Orthorhombic ZrTi2N3 from first principles

ZrTi2N3 was modelled from ZrTi2N3 (I4/mmm; itself made from TiN by substitution) by rearranging the Ti and Zr atoms into a pattern of space group Cmcm.

The geometry is from PBEsol (VASP, 520 eV cutoff) under symmetry constraints. Values from the machine-learned potential PET-OMat-S follow a separate relaxation.

Computing times, on virtual CPUs of a shared server
Method | k-points | One run
PBEsol (VASP) | 8×7×8 | 2.4 min on 4 CPUs
MS2 (VASP) | 8×7×8 | 6.4 min on 4 CPUs
PET-OMat-S | n/a | under 1 s on 1 CPU
One run is the wall time to compute the 12-atom cell from scratch, at fixed geometry with those k-points, plus any analysis of its bands, orbitals and charges, which differs between methods.

The density of states is a broadened average over interpolated bands, and can be 20% or more from the value at the Fermi level itself.

The crystal is orthorhombic, Cmcm (No. 63), with a = 4.351 Å, b = 12.993 Å, c = 4.354 Å. Its sites are N 4c (0, 0.0829, 1/4), 4c (0, 0.4132, 1/4), 4c (0, 0.2455, 3/4); Ti 4c (0, 1/4, 1/4), 4c (0, 0.0874, 3/4); Zr 4c (0, 0.5866, 1/4).

Method | Formation energy (eV/atom) | Volume per atom (Å³) | Bulk modulus (GPa) | Density of states within 0.4 eV of E_F (states/eV per atom)
PBEsol | −1.894 | 10.26 | n/a | 0.40
PET-OMat-S | −1.739 | 10.58 | 250 | n/a

It has no band gap in PBEsol, and the states at the Fermi level are mainly Ti d.

At 0 K, PET-OMat-S finds no imaginary vibration in a supercell of 48 atoms. In PBEsol another ordering, of space group Fmmm, lies 3 meV/atom lower.